Relaxed structures: CsGeSbI6

The Ge and Sb atoms of CsGeSbI6 were arranged in different patterns on the sites that they share. All patterns used one cell of 18 atoms with 4 of these sites, and the atoms and the lattice relaxed.

CsGeSbI6 (P312), relaxed in HSE06 (VASP):
{"group": "P312", "cell": {"a": 7.748, "c": 8.823}, "sites": [["Cs", "1e", "2/3", "1/3", 0], ["Ge", "1b", 0, 0, 0.5], ["I", "6l", 0.0343, 0.3323, 0.3018], ["Sb", "1d", "1/3", "2/3", 0.5]]}

CsGeSbI6 (P-31c), relaxed in PBEsol (VASP):
{"group": "P-31c", "cell": {"a": 7.606, "c": 17.387}, "sites": [["Cs", "2b", 0, 0, 0], ["Ge", "2c", "1/3", "2/3", 0.25], ["I", "12i", 0.0042, 0.3661, 0.1494], ["Sb", "2d", "1/3", "2/3", 0.75]]}

CsGeSbI6 (P-31c), relaxed in r2SCAN (VASP):
{"group": "P-31c", "cell": {"a": 7.714, "c": 17.687}, "sites": [["Cs", "2b", 0, 0, 0], ["Ge", "2c", "1/3", "2/3", 0.25], ["I", "12i", 0.0025, 0.3646, 0.1507], ["Sb", "2d", "1/3", "2/3", 0.75]]}

CsGeSbI6 (P-31m), relaxed in PBEsol (VASP):
{"group": "P-31m", "cell": {"a": 7.838, "c": 15.132}, "sites": [["Cs", "2e", 0, 0, 0.1884], ["Ge", "2c", "1/3", "2/3", 0], ["I", "6k", 0, 0.3721, 0.384], ["I", "6k", 0, 0.4476, 0.8735], ["Sb", "2d", "1/3", "2/3", 0.5]]}

CsGeSbI6 (P-31m), relaxed in r2SCAN (VASP):
{"group": "P-31m", "cell": {"a": 7.962, "c": 15.485}, "sites": [["Cs", "2e", 0, 0, 0.1906], ["Ge", "2c", "1/3", "2/3", 0], ["I", "6k", 0, 0.37, 0.3872], ["I", "6k", 0, 0.4432, 0.8759], ["Sb", "2d", "1/3", "2/3", 0.5]]}
